Relaxed structures: InBi

The In and Bi atoms of InBi were arranged in different patterns on the sites that they share. All patterns used one cell of 12 atoms, and the atoms and the lattice relaxed.

InBi (P2/m), P2/m order with 50% unlike pairs, unstable to distortion according to a learned potential, relaxed in r2SCAN (VASP):
{"group": "P2/m", "cell": {"a": 7.132, "b": 5.687, "c": 9.231, "beta": 105.44}, "sites": [["Bi", "2m", 0.0001, 0, 0.7502], ["Bi", "2n", 0.1821, 0.5, 0.9235], ["Bi", "2n", 0.1822, 0.5, 0.4237], ["In", "2m", 0.3401, 0, 0.5896], ["In", "2m", 0.3403, 0, 0.0897], ["In", "2n", 0.4999, 0.5, 0.2499]]}

InBi (P2/m), P2/m order with 50% unlike pairs, unstable to distortion according to a learned potential, relaxed in PBEsol (VASP):
{"group": "P2/m", "cell": {"a": 7.019, "b": 5.631, "c": 9.184, "beta": 105.72}, "sites": [["Bi", "2m", 0.0008, 0, 0.751], ["Bi", "2n", 0.1792, 0.5, 0.422], ["Bi", "2n", 0.1805, 0.5, 0.9233], ["In", "2m", 0.3413, 0, 0.5886], ["In", "2m", 0.3437, 0, 0.0906], ["In", "2n", 0.4991, 0.5, 0.7492]]}

InBi (C2/m), relaxed in r2SCAN (VASP):
{"group": "C2/m", "cell": {"a": 7.076, "b": 5.715, "c": 3.343, "beta": 117.78}, "sites": [["Bi", "2c", 0, 0, 0.5], ["In", "2b", 0, 0.5, 0]]}

InBi (C2/m), relaxed in PBEsol (VASP):
{"group": "C2/m", "cell": {"a": 7.003, "b": 5.662, "c": 3.3, "beta": 117.61}, "sites": [["Bi", "2c", 0, 0, 0.5], ["In", "2b", 0, 0.5, 0]]}

InBi (P21/m), relaxed in r2SCAN (VASP):
{"group": "P2_1/m", "cell": {"a": 7.181, "b": 5.558, "c": 9.318, "beta": 102.87}, "sites": [["Bi", "2e", 0.0703, 0.25, 0.0874], ["Bi", "2e", 0.2584, 0.75, 0.277], ["Bi", "2e", 0.4125, 0.25, 0.9027], ["In", "2e", 0.0963, 0.25, 0.5696], ["In", "2e", 0.2431, 0.75, 0.7368], ["In", "2e", 0.4279, 0.25, 0.4122]]}

InBi (P21/m), relaxed in PBEsol (VASP):
{"group": "P2_1/m", "cell": {"a": 7.103, "b": 5.559, "c": 9.12, "beta": 103.73}, "sites": [["Bi", "2e", 0.0735, 0.25, 0.0882], ["Bi", "2e", 0.248, 0.75, 0.2739], ["Bi", "2e", 0.4182, 0.25, 0.9076], ["In", "2e", 0.1005, 0.25, 0.5684], ["In", "2e", 0.2458, 0.75, 0.7376], ["In", "2e", 0.4284, 0.25, 0.4126]]}

InBi (P2/m), P2/m order with 42% unlike pairs, unstable to distortion according to a learned potential, relaxed in r2SCAN (VASP):
{"group": "P2/m", "cell": {"a": 7.178, "b": 5.588, "c": 9.306, "beta": 104.07}, "sites": [["Bi", "1f", 0, 0.5, 0.5], ["Bi", "1g", 0.5, 0, 0.5], ["Bi", "2m", 0.1544, 0, 0.1574], ["Bi", "2n", 0.3389, 0.5, 0.3229], ["In", "1b", 0, 0.5, 0], ["In", "1d", 0.5, 0, 0], ["In", "2m", 0.1812, 0, 0.6776], ["In", "2n", 0.3271, 0.5, 0.8444]]}

InBi (P2/m), P2/m order with 42% unlike pairs, unstable to distortion according to a learned potential, relaxed in PBEsol (VASP):
{"group": "P2/m", "cell": {"a": 7.102, "b": 5.554, "c": 9.174, "beta": 104.43}, "sites": [["Bi", "1f", 0, 0.5, 0.5], ["Bi", "1g", 0.5, 0, 0.5], ["Bi", "2m", 0.1566, 0, 0.1586], ["Bi", "2n", 0.3406, 0.5, 0.3223], ["In", "1b", 0, 0.5, 0], ["In", "1d", 0.5, 0, 0], ["In", "2m", 0.1783, 0, 0.6755], ["In", "2n", 0.3246, 0.5, 0.8446]]}
